Relaxed structures: Mo3Al2C

In Mo3Al2C, one Mo atom in 12 was replaced by Mg or Co. All runs used one cell of 24 atoms, in which the atoms and the lattice relaxed.

Mg substituting for Mo in Mo3Al2C (P4132), 1 in 12, relaxed in r2SCAN:
24
Lattice="6.9248 0.0293 -0.0293 0.0288 6.8408 -0.0012 -0.0288 -0.0012 6.8408" pbc="T T T"
Mo 6.108 4.886 0.305
Al 0.489 0.474 0.411
Mo 1.37 3.097 0.937
C 4.35 6.028 0.86
Al 5.658 2.205 1.178
Mo 3.2 0.97 1.327
Mo 3.838 4.216 1.963
Al 1.257 5.549 2.176
C 2.63 2.582 2.58
Mo 5.471 6.494 2.643
Al 6.442 3.912 2.929
Mg 0.858 1.386 3.089
Mo 4.321 2.061 3.735
Al 3.013 6.345 3.877
Mo 2.013 3.756 4.231
C 6.012 0.906 4.256
Al 4.74 4.667 4.65
Mo 0.376 6.074 4.799
Mo 6.628 2.557 5.43
Al 2.199 1.256 5.586
Mo 4.803 0.289 5.89
C 0.858 4.27 5.973
Al 3.902 2.976 6.341
Mo 2.563 5.472 6.559

Mg substituting for Mo in Mo3Al2C (P4132), 1 in 12, relaxed in PBEsol:
24
Lattice="6.9021 0.0292 -0.0292 0.0288 6.8078 0.0006 -0.0288 0.0006 6.8078" pbc="T T T"
Mo 6.109 4.869 0.307
Al 0.481 0.471 0.406
C 4.335 5.984 0.842
Mo 1.37 3.082 0.932
Al 5.633 2.192 1.181
Mo 3.192 0.957 1.322
Mo 3.823 4.206 1.952
Al 1.259 5.519 2.166
C 2.626 2.568 2.564
Mo 5.45 6.464 2.623
Al 6.426 3.891 2.924
Mg 0.856 1.379 3.073
Mo 4.307 2.054 3.72
Al 3.009 6.324 3.857
C 5.987 0.899 4.233
Mo 2.014 3.739 4.213
Al 4.733 4.651 4.636
Mo 0.37 6.045 4.777
Mo 6.599 2.548 5.404
Al 2.187 1.259 5.557
Mo 4.79 0.287 5.871
C 0.856 4.243 5.938
Al 3.88 2.971 6.317
Mo 2.533 5.45 6.535

Mg substituting for Mo in Mo3Al2C (P4132), 1 in 12, relaxed in r2SCAN+rVV10:
24
Lattice="6.9121 0.0276 -0.0276 0.0272 6.8299 0.0006 -0.0272 0.0006 6.8299" pbc="T T T"
Mo 6.095 4.876 0.306
Al 0.487 0.472 0.412
Mo 1.367 3.092 0.937
C 4.34 6.019 0.863
Al 5.646 2.198 1.181
Mo 3.191 0.968 1.325
Mo 3.831 4.21 1.964
Al 1.254 5.541 2.173
C 2.623 2.575 2.578
Mo 5.462 6.482 2.642
Al 6.431 3.903 2.929
Mg 0.857 1.382 3.083
Mo 4.313 2.057 3.73
Al 3.008 6.338 3.872
C 6.004 0.906 4.248
Mo 2.007 3.752 4.223
Al 4.73 4.661 4.646
Mo 0.375 6.066 4.794
Mo 6.62 2.55 5.424
Al 2.195 1.256 5.576
Mo 4.795 0.291 5.883
C 0.857 4.264 5.965
Al 3.896 2.973 6.334
Mo 2.559 5.463 6.55

Mg substituting for Mo in Mo3Al2C (P4132), 1 in 12, relaxed in HSE06:
24
Lattice="6.8916 0.0441 -0.0441 0.0435 6.8121 0.0027 -0.0435 0.0027 6.8121" pbc="T T T"
Mo 6.095 4.904 0.295
Al 0.498 0.473 0.391
Mo 1.351 3.08 0.943
C 4.34 6.034 0.872
Al 5.635 2.209 1.152
Mo 3.198 1.008 1.31
Mo 3.821 4.196 1.927
Al 1.247 5.512 2.167
C 2.613 2.589 2.568
Mo 5.439 6.475 2.658
Al 6.404 3.902 2.901
Mg 0.851 1.38 3.071
Mo 4.296 2.053 3.7
Al 3.001 6.317 3.859
C 5.98 0.921 4.236
Mo 1.986 3.747 4.204
Al 4.727 4.654 4.624
Mo 0.394 6.064 4.774
Mo 6.607 2.557 5.394
Al 2.188 1.254 5.549
Mo 4.772 0.28 5.843
C 0.851 4.261 5.952
Al 3.865 2.977 6.301
Mo 2.541 5.46 6.554

Mg substituting for Mo in Mo3Al2C (P4132), 1 in 12, relaxed in HISS:
24
Lattice="6.8593 0.0443 -0.0443 0.0436 6.7931 0.0036 -0.0436 0.0036 6.7931" pbc="T T T"
Mo 6.044 4.888 0.295
Al 0.497 0.466 0.385
Mo 1.339 3.069 0.941
C 4.32 6.036 0.889
Al 5.612 2.202 1.143
Mo 3.181 1.021 1.308
Mo 3.804 4.179 1.925
Al 1.239 5.492 2.156
C 2.593 2.588 2.566
Mo 5.415 6.459 2.667
Al 6.368 3.889 2.889
Mg 0.847 1.373 3.059
Mo 4.276 2.038 3.68
Al 2.984 6.294 3.848
C 5.959 0.924 4.23
Mo 1.956 3.74 4.186
Al 4.701 4.638 4.611
Mo 0.397 6.047 4.759
Mo 6.596 2.544 5.382
Al 2.184 1.247 5.531
Mo 4.748 0.282 5.821
C 0.847 4.261 5.947
Al 3.851 2.969 6.28
Mo 2.551 5.446 6.533

Co substituting for Mo in Mo3Al2C (P4132), 1 in 12, relaxed in r2SCAN:
24
Lattice="6.9057 -0.0202 0.0202 -0.0203 6.7724 0.0708 0.0203 0.0708 6.7724" pbc="T T T"
Mo 6.057 4.759 0.399
Al 0.5 0.511 0.493
C 4.301 5.918 0.917
Mo 1.375 3.119 1.025
Al 5.645 2.138 1.273
Mo 3.16 0.89 1.391
Mo 3.798 4.148 2.066
Al 1.216 5.585 2.263
C 2.512 2.381 2.688
Mo 5.462 6.463 2.662
Co 0.868 1.311 2.991
Al 6.433 3.814 2.997
Mo 4.321 2.084 3.785
Al 2.977 6.344 3.91
C 6.13 0.987 4.082
Mo 1.913 3.724 4.199
Al 4.719 4.678 4.677
Mo 0.342 6.117 4.87
Mo 6.729 2.498 5.425
Al 2.209 1.297 5.515
Mo 4.844 0.366 5.848
C 0.868 4.297 5.977
Al 3.923 2.976 6.379
Mo 2.565 5.47 6.531

Co substituting for Mo in Mo3Al2C (P4132), 1 in 12, relaxed in PBEsol:
24
Lattice="6.8782 -0.0198 0.0198 -0.0199 6.7381 0.0692 0.0199 0.0692 6.7381" pbc="T T T"
Mo 6.02 4.733 0.392
Al 0.492 0.502 0.484
C 4.284 5.893 0.916
Mo 1.372 3.1 1.011
Al 5.614 2.12 1.267
Mo 3.144 0.883 1.382
Mo 3.777 4.13 2.055
Al 1.218 5.55 2.243
Mo 5.444 6.428 2.644
C 2.501 2.375 2.675
Co 0.865 1.314 2.986
Al 6.416 3.783 2.985
Mo 4.304 2.07 3.762
Al 2.974 6.313 3.881
C 6.106 0.983 4.067
Mo 1.918 3.712 4.185
Al 4.712 4.654 4.655
Mo 0.338 6.077 4.841
Mo 6.69 2.493 5.404
Al 2.192 1.293 5.475
Mo 4.83 0.363 5.822
C 0.865 4.28 5.952
Al 3.896 2.963 6.346
Mo 2.567 5.439 6.494

Co substituting for Mo in Mo3Al2C (P4132), 1 in 12, relaxed in r2SCAN+rVV10:
24
Lattice="6.8973 -0.0199 0.0199 -0.02 6.7585 0.072 0.02 0.072 6.7585" pbc="T T T"
Mo 6.053 4.75 0.4
Al 0.497 0.51 0.492
C 4.296 5.904 0.914
Mo 1.373 3.112 1.022
Al 5.635 2.134 1.271
Mo 3.151 0.884 1.389
Mo 3.792 4.141 2.063
Al 1.218 5.574 2.259
C 2.509 2.374 2.685
Mo 5.46 6.451 2.653
Co 0.867 1.31 2.986
Al 6.428 3.806 2.993
Mo 4.316 2.082 3.778
Al 2.976 6.333 3.902
C 6.123 0.989 4.07
Mo 1.917 3.719 4.193
Al 4.717 4.669 4.668
Mo 0.341 6.104 4.86
Mo 6.715 2.497 5.416
Al 2.203 1.296 5.503
Mo 4.839 0.367 5.838
C 0.867 4.288 5.965
Al 3.915 2.972 6.366
Mo 2.558 5.462 6.518

Co substituting for Mo in Mo3Al2C (P4132), 1 in 12, relaxed in HSE06:
24
Lattice="6.8778 -0.024 0.024 -0.024 6.7414 0.0832 0.024 0.0832 6.7414" pbc="T T T"
Mo 6.04 4.745 0.401
Al 0.507 0.516 0.496
C 4.281 5.887 0.923
Mo 1.371 3.123 1.041
Al 5.625 2.127 1.275
Mo 3.153 0.9 1.391
Mo 3.793 4.104 2.068
Al 1.2 5.566 2.27
C 2.509 2.368 2.685
Mo 5.432 6.438 2.677
Co 0.866 1.306 2.977
Al 6.395 3.793 2.992
Mo 4.305 2.088 3.783
Al 2.961 6.322 3.904
C 6.1 0.99 4.063
Mo 1.871 3.705 4.173
Al 4.699 4.669 4.669
Mo 0.336 6.111 4.877
Mo 6.738 2.478 5.4
Al 2.214 1.298 5.488
Mo 4.817 0.373 5.799
C 0.866 4.276 5.947
Al 3.91 2.974 6.364
Mo 2.545 5.448 6.522

Co substituting for Mo in Mo3Al2C (P4132), 1 in 12, relaxed in HISS:
24
Lattice="6.8509 -0.0254 0.0254 -0.0253 6.7187 0.0878 0.0253 0.0878 6.7187" pbc="T T T"
Mo 6.016 4.729 0.405
Al 0.507 0.514 0.493
C 4.263 5.869 0.928
Mo 1.365 3.114 1.041
Al 5.605 2.12 1.273
Mo 3.139 0.905 1.39
Mo 3.781 4.084 2.067
Al 1.193 5.548 2.266
C 2.5 2.36 2.683
Mo 5.412 6.419 2.682
Co 0.863 1.299 2.963
Al 6.366 3.781 2.986
Mo 4.288 2.085 3.775
Al 2.946 6.302 3.897
C 6.077 0.994 4.049
Mo 1.856 3.694 4.16
Al 4.678 4.655 4.657
Mo 0.335 6.096 4.866
Mo 6.721 2.47 5.383
Al 2.21 1.296 5.47
Mo 4.795 0.377 5.773
C 0.863 4.262 5.926
Al 3.899 2.968 6.344
Mo 2.535 5.434 6.506
